Relaxed structures: TlInBr3

In TlInBr3, one In atom in 6 (site 2 of 2) was replaced by Cd, Hg or Pb. All runs used one cell of 30 atoms, in which the atoms and the lattice relaxed.

TlInBr3 (R3), relaxed in r2SCAN (VASP):
{"group": "R3", "cell": {"a": 8.018, "c": 19.75}, "sites": [["Br", "9b", 0.0405, 0.6167, 0.047], ["Br", "9b", 0.091, 0.3602, 0.8887], ["In", "3a", 0, 0, 0.297], ["In", "3a", 0, 0, 0.7913], ["Tl", "3a", 0, 0, 0.0028], ["Tl", "3a", 0, 0, 0.5118]]}

Cd substituting for In (site 2 of 2) in TlInBr3 (R3), 1 in 6, spin-polarized, relaxed in r2SCAN (VASP):
30
Lattice="-7.8648 0 0 -3.9324 -6.8111 0 0 0 19.91" pbc="T T T"
Tl -0.001 -0.002 0.429
Br -2.349 -3.819 1.094
Br -6.065 -2.871 1.094
Br -3.386 -0.127 1.094
In -7.866 -4.543 2.513
Tl -3.933 -2.272 4.024
Br -9.549 -6.156 4.121
Br -5.627 -5.194 4.121
Br -8.421 -2.278 4.121
Cd -0.001 -0.002 5.724
Tl -7.866 -4.543 6.683
Br -3.32 -4.597 7.23
Br -6.253 -1.641 7.23
Br -2.227 -0.578 7.23
In -3.933 -2.272 9.105
Tl -0.001 -0.002 9.72
Br -8.736 -6.582 11.102
Br -5.664 -4.277 11.102
Br -9.197 -2.769 11.102
In -7.866 -4.543 12.603
Tl -3.933 -2.272 13.171
Br -6.591 -6.263 14.306
Br -9.993 -4.786 14.306
Br -7.013 -2.579 14.306
In -0.001 -0.002 15.764
Tl -7.866 -4.543 16.902
Br -4.523 -4.48 17.898
Br -1.726 -1.679 17.898
Br -5.551 -0.658 17.898
In -3.933 -2.272 19.277

Cd substituting for In (site 2 of 2) in TlInBr3 (R3), 1 in 6, spin-polarized, relaxed in PBEsol (VASP):
30
Lattice="-7.7327 0 0 -3.8664 -6.6968 0 0 0 19.899" pbc="T T T"
Tl -0.001 -0.002 0.327
Br -2.3 -3.775 1.111
Br -5.985 -2.821 1.111
Br -3.317 -0.106 1.111
In -7.734 -4.466 2.578
Tl -3.867 -2.234 3.728
Br -9.385 -6.076 4.162
Br -5.514 -5.091 4.162
Br -8.302 -2.231 4.162
Cd -0.001 -0.002 5.792
Tl -7.734 -4.466 6.621
Br -3.21 -4.539 7.314
Br -6.192 -1.65 7.314
Br -2.199 -0.513 7.314
In -3.867 -2.234 9.12
Tl -0.001 -0.002 9.706
Br -8.544 -6.535 11.092
Br -5.537 -4.134 11.092
Br -9.119 -2.73 11.092
In -7.734 -4.466 12.574
Tl -3.867 -2.234 13.176
Br -6.422 -6.148 14.292
Br -9.845 -4.761 14.292
Br -6.933 -2.49 14.292
In -0.001 -0.002 15.799
Tl -7.734 -4.466 16.772
Br -4.476 -4.436 17.881
Br -1.655 -1.661 17.881
Br -5.47 -0.605 17.881
In -3.867 -2.234 19.263

Hg substituting for In (site 2 of 2) in TlInBr3 (R3), 1 in 6, spin-polarized, relaxed in r2SCAN (VASP):
30
Lattice="-7.8513 0 0 -3.9257 -6.7995 0 0 0 20.1422" pbc="T T T"
Tl 0 0 0.018
Br -2.508 -3.927 0.884
Br -6.072 -2.664 0.884
Br -3.196 -0.209 0.884
In -7.851 -4.533 2.687
Tl -3.926 -2.266 3.536
Br -9.403 -6.27 4.647
Br -5.571 -5.008 4.647
Br -8.58 -2.32 4.647
Hg 0 0 5.909
Tl -7.851 -4.533 7.021
Br -3.419 -4.589 7.917
Br -6.19 -1.545 7.917
Br -2.168 -0.666 7.917
In -3.926 -2.266 9.206
Tl 0 0 10.383
Br -8.339 -6.778 11.033
Br -5.664 -3.833 11.033
Br -9.552 -2.989 11.033
In -7.851 -4.533 12.573
Tl -3.926 -2.266 13.525
Br -6.294 -6.096 14.151
Br -9.984 -5.1 14.151
Br -7.276 -2.403 14.151
In 0 0 16.004
Tl -7.851 -4.533 16.827
Br -4.656 -4.36 17.865
Br -1.747 -1.852 17.865
Br -5.374 -0.587 17.865
In -3.926 -2.266 19.435

Hg substituting for In (site 2 of 2) in TlInBr3 (R3), 1 in 6, spin-polarized, relaxed in PBEsol (VASP):
30
Lattice="-7.7195 0 0 -3.8598 -6.6853 0 0 0 20.0433" pbc="T T T"
Br -2.446 -3.882 0.929
Br -5.998 -2.626 0.929
Br -3.135 -0.177 0.929
In -7.72 -4.457 2.689
Tl -3.86 -2.228 3.462
Br -9.234 -6.175 4.598
Br -5.475 -4.909 4.598
Br -8.45 -2.287 4.598
Hg 0 0 5.902
Tl -7.72 -4.457 6.901
Br -3.335 -4.524 7.86
Br -6.11 -1.535 7.86
Br -2.134 -0.626 7.86
In -3.86 -2.228 9.184
Tl 0 0 10.242
Br -8.221 -6.68 10.982
Br -5.543 -3.78 10.982
Br -9.394 -2.911 10.982
In -7.72 -4.457 12.545
Tl -3.86 -2.228 13.38
Br -6.187 -6.035 14.127
Br -9.852 -4.995 14.127
Br -7.119 -2.341 14.127
In 0 0 15.962
Tl -7.72 -4.457 16.668
Br -4.6 -4.32 17.809
Br -1.678 -1.824 17.809
Br -5.301 -0.541 17.809
In -3.86 -2.228 19.366
Tl 0 0 20.041

Pb substituting for In (site 2 of 2) in TlInBr3 (R3), 1 in 6, spin-polarized, relaxed in r2SCAN (VASP):
30
Lattice="-7.96 0 0 -3.98 -6.8935 0 0 0 20.1297" pbc="T T T"
Tl 0 0 0.174
Br -2.319 -3.87 0.937
Br -6.172 -2.95 0.937
Br -3.448 -0.073 0.937
In -7.96 -4.596 2.445
Tl -3.98 -2.298 3.493
Br -9.485 -6.249 4.083
Br -5.766 -5.089 4.083
Br -8.63 -2.448 4.083
Pb 0 0 5.892
Tl -7.96 -4.596 6.704
Br -3.204 -4.659 7.603
Br -6.413 -1.79 7.603
Br -2.323 -0.445 7.603
In -3.98 -2.298 9.395
Tl 0 0 10.066
Br -8.882 -6.62 11.381
Br -5.746 -4.382 11.381
Br -9.252 -2.785 11.381
In -7.96 -4.596 12.871
Tl -3.98 -2.298 13.359
Br -6.777 -6.373 14.579
Br -10.091 -4.731 14.579
Br -7.012 -2.683 14.579
In 0 0 15.833
Tl -7.96 -4.596 17.168
Br -4.541 -4.53 17.978
Br -1.767 -1.667 17.978
Br -5.633 -0.696 17.978
In -3.98 -2.298 19.36

Pb substituting for In (site 2 of 2) in TlInBr3 (R3), 1 in 6, spin-polarized, relaxed in PBEsol (VASP):
30
Lattice="-7.7916 0 0 -3.8958 -6.7477 0 0 0 20.2874" pbc="T T T"
Tl 0 0 0.125
Br -2.26 -3.818 0.963
Br -6.072 -2.882 0.963
Br -3.355 -0.048 0.963
In -7.792 -4.498 2.507
Tl -3.896 -2.249 3.378
Br -9.303 -6.153 4.126
Br -5.603 -4.981 4.126
Br -8.468 -2.362 4.126
Pb 0 0 6.01
Tl -7.792 -4.498 6.628
Br -3.036 -4.61 7.766
Br -6.37 -1.813 7.766
Br -2.281 -0.325 7.766
In -3.896 -2.249 9.472
Tl 0 0 10.152
Br -8.596 -6.585 11.454
Br -5.582 -4.152 11.454
Br -9.196 -2.758 11.454
In -7.792 -4.498 12.918
Tl -3.896 -2.249 13.541
Br -6.489 -6.189 14.632
Br -9.907 -4.782 14.632
Br -6.979 -2.525 14.632
In 0 0 16.076
Tl -7.792 -4.498 17.119
Br -4.495 -4.464 18.134
Br -1.678 -1.661 18.134
Br -5.514 -0.623 18.134
In -3.896 -2.249 19.536
